Relaxed structures: AgScF4

Hydrostatic pressure was applied to AgScF4. The atoms and the lattice relaxed at each pressure.

AgScF4 (P4/mmm), unstable to distortion according to a learned potential, relaxed in PBEsol (VASP):
{"group": "P4/mmm", "cell": {"a": 3.942, "c": 6.518}, "sites": [["Ag", "1a", 0, 0, 0], ["F", "2e", 0, 0.5, 0.5], ["F", "2h", 0.5, 0.5, 0.1936], ["Sc", "1d", 0.5, 0.5, 0.5]]}

AgScF4 (P4/mmm), at 4 GPa, relaxed in PBEsol (VASP):
{"group": "P4/mmm", "cell": {"a": 3.876, "c": 6.335}, "sites": [["Ag", "1a", 0, 0, 0], ["F", "2e", 0, 0.5, 0.5], ["F", "2h", 0.5, 0.5, 0.1877], ["Sc", "1d", 0.5, 0.5, 0.5]]}

AgScF4 (P4/mmm), at 8 GPa, relaxed in PBEsol (VASP):
{"group": "P4/mmm", "cell": {"a": 3.824, "c": 6.21}, "sites": [["Ag", "1a", 0, 0, 0], ["F", "2e", 0, 0.5, 0.5], ["F", "2h", 0.5, 0.5, 0.184], ["Sc", "1d", 0.5, 0.5, 0.5]]}

AgScF4 (P4/mmm), at 16 GPa, relaxed in PBEsol (VASP):
{"group": "P4/mmm", "cell": {"a": 3.744, "c": 6.04}, "sites": [["Ag", "1a", 0, 0, 0], ["F", "2e", 0, 0.5, 0.5], ["F", "2h", 0.5, 0.5, 0.1798], ["Sc", "1d", 0.5, 0.5, 0.5]]}
